Crystal record: NiCu4Al2 (I4mm)

This crystal was modelled from CoCu4Al2 (I4mm; itself made from Cu by substitution) by replacing Co by Ni.

PBEsol: plane-wave DFT (our DFT code), gave the structure
HSE06: hybrid DFT (our DFT code), at the PBEsol geometry
MACE-MPA-0: machine-learned potential, relaxed for itself
BEEF-vdW: plane-wave DFT (VASP), relaxed for itself

Computing times, on virtual CPUs of a shared AMD EPYC server
Method | k-points | One run
PBEsol (our DFT code) | 13×13×13 | 77 s on 1 CPU
BEEF-vdW (VASP) | 13×13×13 | not given
r2SCAN (VASP) | 13×13×13 | not given
HSE06 (our DFT code) | 11×11×11 | 70 s on 16 CPUs
MACE-MPA-0 | n/a | under 1 s on 1 CPU
One run is the wall time to compute the 7-atom cell from scratch, at fixed geometry with those k-points, plus any analysis of its bands, orbitals and charges, which differs between methods.

The cell's proportions changed by 52% as it relaxed. A machine-learned potential finds that this structure, once disturbed, distorts and gains at least 22 meV per atom. The properties listed below are for a state with no moment on Ni. HSE06 tends to make a metal's bands too wide and its moments too large, so a GGA is often nearer to measurement. BEEF-vdW is a GGA with nonlocal correlation for dispersion forces, fitted with surface chemistry in mind. The density of states is a broadened average over interpolated bands, and can be 20% or more from the value at the Fermi level itself.

The crystal is tetragonal (I4mm). Its primitive cell in fractional coordinates:
a, b, c = 3.049, 3.049, 9.46 Å; α, β, γ = 99.27°, 80.73°, 90°
Al 0.1515 0.8485 0.6969
Al 0.5595 0.4405 0.8811
Ni 0.4264 0.5736 0.1472
Cu 0.9947 0.0053 0.0106
Cu 0.8585 0.1415 0.283
Cu 0.2902 0.7098 0.4196
Cu 0.7192 0.2808 0.5616

Formation energy (eV/atom): PBEsol gives −0.058, MACE-MPA-0 gives −0.048, BEEF-vdW gives −0.058
Volume per atom (Å³): PBEsol gives 12.24, MACE-MPA-0 gives 12.74, BEEF-vdW gives 12.99
Density of states at E_F (states/eV per atom): PBEsol gives 0.39, HSE06 gives 0.28, BEEF-vdW gives 0.39

It has no band gap in PBEsol. It has none in HSE06 either.

At 0 K, MACE-MPA-0 finds it unstable against strain.